Computed properties of RuPt6Ni (P4/mmm)

This crystal was derived from RuIr6Ni (P4/mmm) by replacing Ir by Pt.

Method
r2SCAN: meta-GGA DFT, gave the structure
HSE06: hybrid DFT, relaxed for itself
PBEsol: plane-wave DFT, relaxed for itself

Computing times, on virtual CPUs of a shared Intel Xeon server
Method | k-points | One run
r2SCAN | 11×11×5 | 3.2 min on 2 CPUs
PBEsol | 11×11×5 | 2.9 min on 1 CPU
r2SCAN (second run) | 11×11×5 | 1.8 min on 2 CPUs
HSE12s | 9×9×4 | 2.1 min on 12 CPUs
HSE06 | 9×9×4 | 2 min on 12 CPUs
PBEsol+DMFT (w2dynamics) | 10×10×6 | not given
One run is the wall time to compute the 8-atom cell from scratch, at fixed geometry with those k-points, plus any analysis of its bands, orbitals and charges, which differs between methods. DMFT's k-points and times are for primitive cells, which can have fewer atoms, and one run covers its bands and all the iterations of its loop.

r2SCAN tends to overstate a metal's moments. HSE06 tends to make a metal's bands too wide and its moments too large, so a GGA is often nearer to measurement. The density of states is a broadened average over interpolated bands, and can be 20% or more from the value at the Fermi level itself. Bulk RuPt6Ni was computed with parallel spins. At its relaxed geometry under PBEsol, the lower of two antiparallel starts ends within 15 meV per magnetic atom, so the true order is left open. That test may not hold for r2SCAN, which finds much larger moments.

Structure
The crystal is tetragonal (P4/mmm). Its primitive cell in POSCAR format:
RuPt6Ni
1.0
3.8847 0 0
0 3.8847 0
0 0 7.8079
Ni Ru Pt
1 1 6
Direct
0 0 0
0 0 0.5
0.5 0.5 0
0.5 0.5 0.5
0 0.5 0.2465
0 0.5 0.7535
0.5 0 0.2465
0.5 0 0.7535

Stability
At 0 K, PBEsol finds no imaginary vibration at the zone centre, though the machine-learned potential SevenNet-0 finds it unstable, with imaginary vibration at the zone centre (down to 83i cm⁻¹).

Properties
Property | Method and value
Formation energy (eV/atom) | r2SCAN gives −0.032, PBEsol gives −0.011
Spin moment per atom (μB) | r2SCAN gives 0.63, HSE06 gives 0.84, PBEsol gives 0.10
Volume per atom (Å³) | r2SCAN gives 14.73, PBEsol gives 14.29
Bulk modulus (GPa) | r2SCAN gives 240, PBEsol gives 286
Density of states at E_F (states/eV per atom) | r2SCAN gives 1.04, HSE06 gives 0.43, PBEsol gives 1.57

It has no band gap in r2SCAN, and the states at the Fermi level are mainly Pt d. It has none in HSE12s or HSE06 either. Dynamical mean-field theory (PBEsol+DMFT in w2dynamics; U = 8.5 eV and J = 0.93 eV on Ni d; U = 4.7 eV and J = 0.62 eV on Ru d) describes the paramagnet at 600 K. Such results depend on U and J. The paramagnet is a Fermi liquid. It has a mass enhancement of 1.4 and no large unscreened d moment.